Relaxed structures: KTl3F4

In KTl3F4, a fraction x of the Tl atoms was replaced by In. Every composition used one cell of 8 atoms with 3 of these sites, and the atoms and the lattice relaxed.

KTl3F4 (Pm), relaxed in PBEsol (our DFT code):
{"group": "Pm", "cell": {"a": 5.494, "b": 5.208, "c": 5.772, "beta": 91.31}, "sites": [["F", "1a", 0.0627, 0, 0.472], ["F", "1a", 0.5015, 0, 0.0651], ["F", "1b", 0.4174, 0.5, 0.3789], ["F", "1b", 0.9245, 0.5, 0.0758], ["K", "1a", 0.9989, 0, 0.0134], ["Tl", "1a", 0.5107, 0, 0.4926], ["Tl", "1b", 0.4834, 0.5, 0.9628], ["Tl", "1b", 0.9803, 0.5, 0.5016]]}

KTl3F4 (Pm), relaxed in AM05 (VASP):
{"group": "Pm", "cell": {"a": 5.615, "b": 5.267, "c": 5.943, "beta": 90.98}, "sites": [["F", "1a", 0.0639, 0, 0.4649], ["F", "1a", 0.5013, 0, 0.0681], ["F", "1b", 0.4146, 0.5, 0.3782], ["F", "1b", 0.9223, 0.5, 0.0801], ["K", "1a", 0.9982, 0, 0.0192], ["Tl", "1a", 0.5036, 0, 0.4842], ["Tl", "1b", 0.4898, 0.5, 0.973], ["Tl", "1b", 0.9857, 0.5, 0.4944]]}

KTl3F4 (Pm), relaxed in MS0 (VASP):
{"group": "Pm", "cell": {"a": 5.56, "b": 5.278, "c": 5.81, "beta": 90.96}, "sites": [["F", "1a", 0.0628, 0, 0.4763], ["F", "1a", 0.5008, 0, 0.0634], ["F", "1b", 0.4164, 0.5, 0.3801], ["F", "1b", 0.9257, 0.5, 0.0745], ["K", "1a", 0.999, 0, 0.0118], ["Tl", "1a", 0.5083, 0, 0.491], ["Tl", "1b", 0.4849, 0.5, 0.9648], ["Tl", "1b", 0.9813, 0.5, 0.5004]]}

KTl3F4 (Pm), relaxed in PBEsol+D3 (SIESTA):
{"group": "Pm", "cell": {"a": 5.36, "b": 5.248, "c": 5.622, "beta": 90.64}, "sites": [["F", "1a", 0.0352, 0, 0.4907], ["F", "1a", 0.4978, 0, 0.0546], ["F", "1b", 0.4369, 0.5, 0.39], ["F", "1b", 0.9543, 0.5, 0.0553], ["K", "1a", 0.9976, 0, 0.0111], ["Tl", "1a", 0.5063, 0, 0.5017], ["Tl", "1b", 0.4796, 0.5, 0.9558], ["Tl", "1b", 0.9716, 0.5, 0.5031]]}

KTl2InF4 (Pm), relaxed in PBEsol (our DFT code):
{"group": "Pm", "cell": {"a": 5.607, "b": 5.001, "c": 5.86, "beta": 94.8}, "sites": [["F", "1a", 0.1179, 0, 0.4468], ["F", "1a", 0.4976, 0, 0.106], ["F", "1b", 0.4193, 0.5, 0.3791], ["F", "1b", 0.8996, 0.5, 0.0797], ["In", "1a", 0.5115, 0, 0.4847], ["K", "1a", 0.985, 0, 0.0058], ["Tl", "1b", 0.4693, 0.5, 0.9587], ["Tl", "1b", 0.9792, 0.5, 0.5014]]}

KTl2InF4 (Pm), relaxed in AM05 (VASP):
{"group": "Pm", "cell": {"a": 5.745, "b": 5.056, "c": 6.057, "beta": 95.83}, "sites": [["F", "1a", 0.1231, 0, 0.4365], ["F", "1a", 0.4964, 0, 0.1098], ["F", "1b", 0.4187, 0.5, 0.3781], ["F", "1b", 0.8938, 0.5, 0.0832], ["In", "1a", 0.5102, 0, 0.4792], ["K", "1a", 0.9754, 0, 0.0108], ["Tl", "1b", 0.4687, 0.5, 0.9721], ["Tl", "1b", 0.9931, 0.5, 0.4924]]}

KTl2InF4 (Pm), relaxed in MS0 (VASP):
{"group": "Pm", "cell": {"a": 5.686, "b": 5.017, "c": 5.971, "beta": 95.43}, "sites": [["F", "1a", 0.1254, 0, 0.441], ["F", "1a", 0.4972, 0, 0.1111], ["F", "1b", 0.4194, 0.5, 0.3772], ["F", "1b", 0.8938, 0.5, 0.0826], ["In", "1a", 0.5124, 0, 0.4822], ["K", "1a", 0.9822, 0, 0.0068], ["Tl", "1b", 0.4663, 0.5, 0.962], ["Tl", "1b", 0.9825, 0.5, 0.4992]]}

KTl2InF4 (Pm), relaxed in rev-vdW-DF2 (CP2K) (doubtful: it relaxed to a cell whose proportions differ from the given one's by over 8%):
{"group": "Pm", "cell": {"a": 5.591, "b": 5.231, "c": 5.824, "beta": 92.94}, "sites": [["F", "1a", 0.0989, 0, 0.4656], ["F", "1a", 0.4913, 0, 0.0999], ["F", "1b", 0.4345, 0.5, 0.3929], ["F", "1b", 0.9254, 0.5, 0.052], ["In", "1a", 0.5058, 0, 0.4913], ["K", "1a", 0.9863, 0, 0.0061], ["Tl", "1b", 0.4671, 0.5, 0.9592], ["Tl", "1b", 0.97, 0.5, 0.4952]]}

KTl2InF4 (Pm), relaxed in PBEsol+D3 (SIESTA):
{"group": "Pm", "cell": {"a": 5.51, "b": 5.006, "c": 5.665, "beta": 93.49}, "sites": [["F", "1a", 0.106, 0, 0.4737], ["F", "1a", 0.4956, 0, 0.0946], ["F", "1b", 0.418, 0.5, 0.3834], ["F", "1b", 0.9144, 0.5, 0.0614], ["In", "1a", 0.5135, 0, 0.4929], ["K", "1a", 0.9988, 0, 0.0056], ["Tl", "1b", 0.4697, 0.5, 0.9451], ["Tl", "1b", 0.9634, 0.5, 0.5054]]}

KTlIn2F4 (Pm), relaxed in PBEsol (our DFT code):
{"group": "Pm", "cell": {"a": 5.723, "b": 4.733, "c": 5.736, "beta": 93.16}, "sites": [["F", "1a", 0.039, 0, 0.5237], ["F", "1a", 0.4834, 0, 0.1002], ["F", "1b", 0.1601, 0.5, 0.8374], ["F", "1b", 0.2829, 0.5, 0.3229], ["In", "1b", 0.5334, 0.5, 0.0215], ["In", "1b", 0.9392, 0.5, 0.504], ["K", "1a", 0.0313, 0, 0.0251], ["Tl", "1a", 0.4928, 0, 0.5445]]}

KTlIn2F4 (Pm), relaxed in MS0 (VASP):
{"group": "Pm", "cell": {"a": 5.757, "b": 4.729, "c": 5.797, "beta": 93.32}, "sites": [["F", "1a", 0.0396, 0, 0.5241], ["F", "1a", 0.484, 0, 0.106], ["F", "1b", 0.1701, 0.5, 0.8272], ["F", "1b", 0.2659, 0.5, 0.3091], ["In", "1b", 0.535, 0.5, 0.0282], ["In", "1b", 0.9371, 0.5, 0.5064], ["K", "1a", 0.0336, 0, 0.0281], ["Tl", "1a", 0.4969, 0, 0.5502]]}

KIn3F4 (Pm), unstable to distortion according to a learned potential, relaxed in PBEsol (our DFT code):
{"group": "Pm", "cell": {"a": 5.695, "b": 4.723, "c": 5.801, "beta": 95.39}, "sites": [["F", "1a", 0.1257, 0, 0.4522], ["F", "1a", 0.5075, 0, 0.0913], ["F", "1b", 0.3586, 0.5, 0.3217], ["F", "1b", 0.858, 0.5, 0.1344], ["In", "1a", 0.5259, 0, 0.4873], ["In", "1b", 0.0112, 0.5, 0.5174], ["In", "1b", 0.4889, 0.5, 0.953], ["K", "1a", 0.0035, 0, 0.0047]]}

KIn3F4 (Pm), unstable to distortion according to a learned potential, relaxed in AM05 (VASP):
{"group": "Pm", "cell": {"a": 5.792, "b": 4.79, "c": 5.906, "beta": 95.78}, "sites": [["F", "1a", 0.1269, 0, 0.4466], ["F", "1a", 0.505, 0, 0.0952], ["F", "1b", 0.3621, 0.5, 0.3254], ["F", "1b", 0.8592, 0.5, 0.1341], ["In", "1a", 0.5218, 0, 0.4848], ["In", "1b", 0.0171, 0.5, 0.5114], ["In", "1b", 0.4887, 0.5, 0.9616], ["K", "1a", 0.9985, 0, 0.0031]]}

KIn3F4 (Pm), unstable to distortion according to a learned potential, relaxed in MS0 (VASP):
{"group": "Pm", "cell": {"a": 5.747, "b": 4.728, "c": 5.839, "beta": 95.91}, "sites": [["F", "1a", 0.1345, 0, 0.4534], ["F", "1a", 0.5072, 0, 0.0948], ["F", "1b", 0.3491, 0.5, 0.3104], ["F", "1b", 0.8509, 0.5, 0.1388], ["In", "1a", 0.5306, 0, 0.4884], ["In", "1b", 0.0154, 0.5, 0.5187], ["In", "1b", 0.4875, 0.5, 0.951], ["K", "1a", 0.0039, 0, 0.0067]]}

KIn3F4 (Pm), unstable to distortion according to a learned potential, relaxed in PBEsol+D3 (SIESTA):
{"group": "Pm", "cell": {"a": 5.598, "b": 4.67, "c": 5.672, "beta": 94.6}, "sites": [["F", "1a", 0.1209, 0, 0.4741], ["F", "1a", 0.5104, 0, 0.075], ["F", "1b", 0.3498, 0.5, 0.3128], ["F", "1b", 0.8576, 0.5, 0.1323], ["In", "1a", 0.5335, 0, 0.4874], ["In", "1b", 0.4884, 0.5, 0.9328], ["In", "1b", 0.9996, 0.5, 0.531], ["K", "1a", 0.019, 0, 0.0167]]}
